Relaxed structures: SrMg6Au4

One point defect at a time was put into SrMg6Au4: Mg vacancy (12-fold site); Au vacancy (9-fold site); Mg-on-Au antisite (9-fold site). The perfect cell has 33 atoms. Its lattice was held, and the atoms relaxed.

A neutral Mg vacancy (12-fold site) in SrMg6Au4 (P-6m2), 33-atom cell, relaxed in r2SCAN:
32
Lattice="-3.9191 -6.788 -4.3593 -3.9191 6.788 -4.3593 7.8382 0 -4.3593" pbc="T T T"
Mg 1.567 -3.602 -8.723
Mg -3.915 0.475 -8.708
Mg -2.343 3.171 -8.7
Mg 2.379 3.185 -8.714
Sr 0.15 -0.054 -8.623
Au 0.034 4.519 -8.649
Mg -3.965 -4.08 -6.597
Mg -2.356 -1.391 -6.571
Mg 5.353 -1.354 -6.561
Mg -5.429 -1.342 -6.586
Au -1.639 -5.501 -6.544
Au 1.531 -5.373 -6.533
Mg 3.849 -3.958 -6.517
Au -0.034 -2.791 -6.535
Au -2.306 1.331 -6.539
Au -5.514 1.383 -6.528
Au 2.4 1.424 -6.543
Au 5.419 1.36 -6.545
Mg 0.026 2.736 -6.506
Au -3.955 4.083 -6.55
Au 3.945 4.17 -6.534
Mg -1.552 5.373 -6.492
Mg 1.551 5.474 -6.481
Sr 0.122 -0.103 -4.455
Mg -1.568 -3.653 -4.364
Au -3.896 -2.289 -4.429
Sr 7.789 0.029 -4.359
Mg -3.918 0.444 -4.378
Mg 3.903 0.444 -4.355
Mg -2.369 3.153 -4.369
Mg 2.369 3.158 -4.359
Au 0.007 4.521 -4.359

A neutral Mg vacancy (12-fold site) in SrMg6Au4 (P-6m2), 33-atom cell, relaxed in PBEsol:
32
Lattice="-3.9038 -6.7616 -4.3379 -3.9038 6.7616 -4.3379 7.8076 0 -4.3379" pbc="T T T"
Mg 1.563 -3.58 -8.672
Mg -3.901 0.47 -8.667
Mg 2.367 3.173 -8.666
Sr 0.155 -0.058 -8.579
Au 0.031 4.502 -8.608
Mg -3.942 -4.079 -6.564
Mg -5.421 -1.331 -6.556
Au -1.602 -5.464 -6.513
Au 1.498 -5.349 -6.507
Mg 3.835 -3.961 -6.485
Au -0.025 -2.786 -6.503
Mg -2.335 -1.371 -6.538
Mg 5.348 -1.341 -6.529
Au -2.336 1.349 -6.507
Au -5.47 1.391 -6.495
Au 2.4 1.415 -6.511
Au 5.381 1.377 -6.507
Mg 0.02 2.708 -6.476
Au -3.94 4.042 -6.519
Au 3.931 4.12 -6.501
Mg -1.558 5.36 -6.458
Mg 1.561 5.454 -6.45
Au -3.883 -2.278 -4.406
Sr 0.128 -0.105 -4.435
Mg -1.565 -3.637 -4.348
Mg 1.57 -3.594 -4.33
Sr 7.76 0.028 -4.338
Mg -3.911 0.437 -4.346
Mg 3.882 0.436 -4.342
Mg -2.358 3.143 -4.347
Mg 2.36 3.145 -4.338
Au 0.008 4.503 -4.338

A neutral Au vacancy (9-fold site) in SrMg6Au4 (P-6m2), 33-atom cell, relaxed in r2SCAN:
{"group": "R32", "cell": {"a": 13.576, "c": 13.078}, "sites": [["Au", "6c", 0, 0, 0.3302], ["Au", "9e", 0, 0.5328, 0.5], ["Au", "18f", 0.0008, 0.5336, 0.8323], ["Mg", "9d", 0, 0.8011, 0], ["Mg", "9e", 0, 0.13, 0.5], ["Mg", "18f", 0.0005, 0.132, 0.833], ["Mg", "18f", 0.0008, 0.7996, 0.3335], ["Sr", "9d", 0, 0.3341, 0]]}

A neutral Au vacancy (9-fold site) in SrMg6Au4 (P-6m2), 33-atom cell, relaxed in PBEsol:
{"group": "R32", "cell": {"a": 13.523, "c": 13.014}, "sites": [["Au", "6c", 0, 0, 0.3308], ["Au", "9e", 0, 0.5351, 0.5], ["Au", "18f", 0.0011, 0.5357, 0.8323], ["Mg", "9d", 0, 0.8029, 0], ["Mg", "9e", 0, 0.1314, 0.5], ["Mg", "18f", 0.0005, 0.7993, 0.3339], ["Mg", "18f", 0.0006, 0.1333, 0.8321], ["Sr", "9d", 0, 0.3337, 0]]}

A neutral Mg-on-Au antisite (9-fold site) in SrMg6Au4 (P-6m2), 33-atom cell, relaxed in r2SCAN:
{"group": "R32", "cell": {"a": 13.576, "c": 13.078}, "sites": [["Au", "6c", 0, 0, 0.3361], ["Au", "9e", 0, 0.5342, 0.5], ["Au", "18f", 0.0003, 0.5332, 0.8344], ["Mg", "3a", 0, 0, 0], ["Mg", "9d", 0, 0.7901, 0], ["Mg", "9e", 0, 0.1323, 0.5], ["Mg", "18f", 0.0008, 0.1345, 0.8235], ["Mg", "18f", 0.0021, 0.8013, 0.3354], ["Sr", "9d", 0, 0.3263, 0]]}

A neutral Mg-on-Au antisite (9-fold site) in SrMg6Au4 (P-6m2), 33-atom cell, relaxed in PBEsol:
{"group": "R32", "cell": {"a": 13.523, "c": 13.014}, "sites": [["Au", "6c", 0, 0, 0.3359], ["Au", "9e", 0, 0.5358, 0.5], ["Au", "18f", 0.0002, 0.5352, 0.8343], ["Mg", "3a", 0, 0, 0], ["Mg", "9d", 0, 0.7906, 0], ["Mg", "9e", 0, 0.1335, 0.5], ["Mg", "18f", 0.0006, 0.1357, 0.8234], ["Mg", "18f", 0.0018, 0.8013, 0.3351], ["Sr", "9d", 0, 0.3265, 0]]}
